Relaxed structures: MoZrTaSe6

In a sheet of MoZrTaSe6, every Se atom was replaced by S or Te. Each began in the structure of MoZrTaSe6, and the atoms and the in-plane lattice relaxed within its symmetry.

A sheet of MoZrTaS6, spin-polarized, relaxed in PBE (VASP):
9
Lattice="5.9664 0 0 -2.9832 5.167 0 0 0 16.1293" pbc="T T F"
S -0.93 1.722 6.553
S 1.957 3.501 6.553
S -1.027 5.112 6.553
Ta 0 0 8.065
Zr 2.983 1.722 8.065
Mo 0 3.445 8.065
S 0.93 1.722 9.576
S -1.957 3.501 9.576
S 1.027 5.112 9.576

A sheet of MoZrTaTe6, spin-polarized, relaxed in PBE (VASP):
9
Lattice="6.419 0 0 -3.2095 5.559 0 0 0 16.5949" pbc="T T F"
Te -1.008 1.874 6.458
Te 2.09 3.749 6.458
Te -1.083 5.495 6.458
Ta 0 0 8.297
Zr 3.21 1.853 8.297
Mo 0 3.706 8.297
Te 1.008 1.874 10.137
Te -2.09 3.749 10.137
Te 1.083 5.495 10.137

A sheet of MoZrTaS6, held on the lattice of MoZrTaSe6, spin-polarized, relaxed in PBE (VASP):
9
Lattice="6.1222 0 0 -3.0611 5.302 0 0 0 16.2255" pbc="T T F"
S -0.955 1.753 6.646
S 2.021 3.599 6.646
S -1.066 5.253 6.646
Ta 0 0 8.113
Zr 3.061 1.767 8.113
Mo 0 3.535 8.113
S 0.955 1.753 9.579
S -2.021 3.599 9.579
S 1.066 5.253 9.579
